Relaxed structures: SnPbSTe

Hydrostatic pressure was applied to SnPbSTe. The atoms and the lattice relaxed at each pressure.

SnPbSTe (R3m), relaxed in rev-vdW-DF2 (Quantum ESPRESSO):
{"group": "R3m", "cell": {"a": 4.354, "c": 21.264}, "sites": [["Pb", "3a", 0, 0, 0.01], ["S", "3a", 0, 0, 0.7512], ["Sn", "3a", 0, 0, 0.4922], ["Te", "3a", 0, 0, 0.2466]]}

SnPbSTe (R3m), at 1.5 GPa, relaxed in rev-vdW-DF2 (Quantum ESPRESSO) (doubtful):
{"group": "R3m", "cell": {"a": 4.314, "c": 21.021}, "sites": [["Pb", "3a", 0, 0, 0.009], ["S", "3a", 0, 0, 0.7526], ["Sn", "3a", 0, 0, 0.4911], ["Te", "3a", 0, 0, 0.2473]]}

SnPbSTe (R3m), at 3 GPa, relaxed in rev-vdW-DF2 (Quantum ESPRESSO) (doubtful):
{"group": "R3m", "cell": {"a": 4.279, "c": 20.818}, "sites": [["Pb", "3a", 0, 0, 0.9911], ["S", "3a", 0, 0, 0.2471], ["Sn", "3a", 0, 0, 0.5092], ["Te", "3a", 0, 0, 0.7527]]}

SnPbSTe (R3m), at 4.5 GPa, relaxed in rev-vdW-DF2 (Quantum ESPRESSO) (doubtful):
{"group": "R3m", "cell": {"a": 4.248, "c": 20.632}, "sites": [["Pb", "3a", 0, 0, 0.991], ["S", "3a", 0, 0, 0.2469], ["Sn", "3a", 0, 0, 0.5094], ["Te", "3a", 0, 0, 0.7527]]}

SnPbSTe (R3m), at 6 GPa, relaxed in rev-vdW-DF2 (Quantum ESPRESSO) (doubtful):
{"group": "R3m", "cell": {"a": 4.22, "c": 20.46}, "sites": [["Pb", "3a", 0, 0, 0.991], ["S", "3a", 0, 0, 0.2467], ["Sn", "3a", 0, 0, 0.5096], ["Te", "3a", 0, 0, 0.7527]]}
